Relaxed structures: SiGe

The amount of P in strained SiGe was varied, by putting it in place of one Si atom (next to 1 Ge and 3 Si) in cells of 32, 16 and 8 atoms. In each cell the atoms and the lattice normal to the strained plane relaxed.

P substituting for Si (next to 1 Ge and 3 Si) in SiGe (R3m), under +0.5% of biaxial strain in the (0001) plane ({111} on the underlying cubic axes), 6.25% P, relaxed in PBEsol:
{"group": "R3m", "cell": {"a": 15.75, "c": 9.525}, "sites": [["Ge", "3a", 0, 0, 0.2491], ["Ge", "9b", 0.0008, 0.5004, 0.2489], ["Ge", "9b", 0.0814, 0.1627, 0.6667], ["Ge", "9b", 0.1706, 0.0853, 0.3317], ["Ge", "18c", 0.0014, 0.25, 0.0011], ["P", "3a", 0, 0, 0.9956], ["Si", "9b", 0.0001, 0.5001, 0.9968], ["Si", "9b", 0.0817, 0.1634, 0.9186], ["Si", "9b", 0.1688, 0.0844, 0.5838], ["Si", "18c", 0.0018, 0.2516, 0.2516]]}

P substituting for Si (next to 1 Ge and 3 Si) in SiGe (R3m), under +0.5% of biaxial strain in the (0001) plane ({111} on the underlying cubic axes), 12.5% P, relaxed in PBEsol:
{"group": "R3m", "cell": {"a": 7.875, "c": 19.064}, "sites": [["Ge", "3a", 0, 0, 0.3741], ["Ge", "3a", 0, 0, 0.8765], ["Ge", "9b", 0.1681, 0.3362, 0.8328], ["Ge", "9b", 0.1709, 0.3418, 0.3334], ["P", "3a", 0, 0, 0.5024], ["Si", "3a", 0, 0, 0.0018], ["Si", "9b", 0.1685, 0.337, 0.2078], ["Si", "9b", 0.1693, 0.3386, 0.7076]]}

P substituting for Si (next to 1 Ge and 3 Si) in SiGe (R3m), under +0.5% of biaxial strain in the (0001) plane ({111} on the underlying cubic axes), 25% P, relaxed in PBEsol:
{"group": "R3m", "cell": {"a": 7.875, "c": 9.451}, "sites": [["Ge", "3a", 0, 0, 0.2514], ["Ge", "9b", 0.1703, 0.3406, 0.3328], ["P", "3a", 0, 0, 0.9945], ["Si", "9b", 0.1695, 0.3389, 0.5852]]}
